Relaxed structures: YNi2Al3

In YNi2Al3, every Ni atom was replaced by Mn or Ag. Each began in the structure of YNi2Al3, and the atoms and the lattice relaxed within its symmetry.

YNi2Al3 (P6/mmm), relaxed in LDA (SIESTA):
{"group": "P6/mmm", "cell": {"a": 8.822, "c": 3.994}, "sites": [["Al", "3f", 0, 0.5, 0], ["Al", "6k", 0, 0.297, 0.5], ["Ni", "6l", 0.1811, 0.3621, 0], ["Y", "1a", 0, 0, 0], ["Y", "2d", "1/3", "2/3", 0.5]]}

YMn2Al3 (P6/mmm), spin-polarized, relaxed in LDA (SIESTA):
{"group": "P6/mmm", "cell": {"a": 8.964, "c": 4.127}, "sites": [["Al", "3f", 0, 0.5, 0], ["Al", "6k", 0, 0.2943, 0.5], ["Mn", "6l", 0.1782, 0.3564, 0], ["Y", "1a", 0, 0, 0], ["Y", "2d", "1/3", "2/3", 0.5]]}

YAg2Al3 (P6/mmm), relaxed in LDA (SIESTA):
{"group": "P6/mmm", "cell": {"a": 9.472, "c": 4.204}, "sites": [["Ag", "6l", 0.1902, 0.3804, 0], ["Al", "3f", 0, 0.5, 0], ["Al", "6k", 0, 0.2837, 0.5], ["Y", "1a", 0, 0, 0], ["Y", "2d", "1/3", "2/3", 0.5]]}

YAg2Al3 (P6/mmm), held on the lattice of YNi2Al3, relaxed in PBEsol (GPAW):
{"group": "P6/mmm", "cell": {"a": 8.942, "c": 4.037}, "sites": [["Ag", "6l", 0.19, 0.3799, 0], ["Al", "3f", 0, 0.5, 0], ["Al", "6k", 0, 0.2905, 0.5], ["Y", "1a", 0, 0, 0], ["Y", "2d", "1/3", "2/3", 0.5]]}

YAg2Al3 (P6/mmm), held on the lattice of YNi2Al3, relaxed in LDA (SIESTA):
{"group": "P6/mmm", "cell": {"a": 8.822, "c": 3.994}, "sites": [["Ag", "6l", 0.1903, 0.3806, 0], ["Al", "3f", 0, 0.5, 0], ["Al", "6k", 0, 0.2902, 0.5], ["Y", "1a", 0, 0, 0], ["Y", "2d", "1/3", "2/3", 0.5]]}
